MnPdSi (P-62m)

MnPdSi was modelled from MnPdGe (P-62m) by replacing Ge by Si.

Structure relaxed by LDA in the program VASP. Also run on that structure: PBE (GPAW). Relaxed separately: the machine-learned potential MACE-MPA-0 and r2SCAN (VASP).

Computing times, on virtual CPUs of a shared server
Method | k-points | One run
LDA (VASP) | 5×5×10 | not given
PBE (GPAW) | 5×5×10 | 6.2 min on 2 CPUs
r2SCAN (VASP) | 5×5×10 | not given
MACE-MPA-0 | n/a | under 1 s on 1 CPU
One run is the wall time to compute the 9-atom cell from scratch, at fixed geometry with those k-points, plus any analysis of its bands, orbitals and charges, which differs between methods.

The cell's proportions changed by 26% as it relaxed. The density of states is a broadened average over interpolated bands, and can be 20% or more from the value at the Fermi level itself. The formation energy's elemental references include antiferromagnetic fcc Mn. Bulk MnPdSi was computed with parallel spins. At its relaxed geometry under LDA, one antiparallel start ends about 180 meV per magnetic atom higher, and no other order was tried.

Property | LDA | MACE-MPA-0 | r2SCAN | PBE
Formation energy (eV/atom) | −0.352 | −0.448 | −0.540 | n/a
Spin moment per atom (μB) | 0.98 | n/a | 1.14 | 1.01
Volume per atom (Å³) | 13.17 | 13.98 | 14.27 | n/a
Bulk modulus (GPa) | n/a | 132 | n/a | n/a
Density of states within 0.4 eV of E_F (states/eV per atom) | 0.55 | n/a | 0.38 | 0.45

It has no band gap in LDA, and the states at the Fermi level are mainly Mn d.

At 0 K, MACE-MPA-0 finds it unstable, with imaginary vibration in a supercell of 18 atoms (down to 28i cm⁻¹).

The crystal is hexagonal (P-62m). Its primitive cell in extended XYZ format, in Å:
9
Lattice="6.3106 0 0 -3.1553 5.4651 0 0 0 3.4371" pbc="T T T"
Mn -1.886 3.266 1.719
Mn 1.27 2.199 1.719
Mn 3.771 0 1.719
Si 0 0 1.719
Si 3.155 1.822 0
Si 0 3.643 0
Pd -0.831 1.44 0
Pd 2.324 4.025 0
Pd 1.662 0 0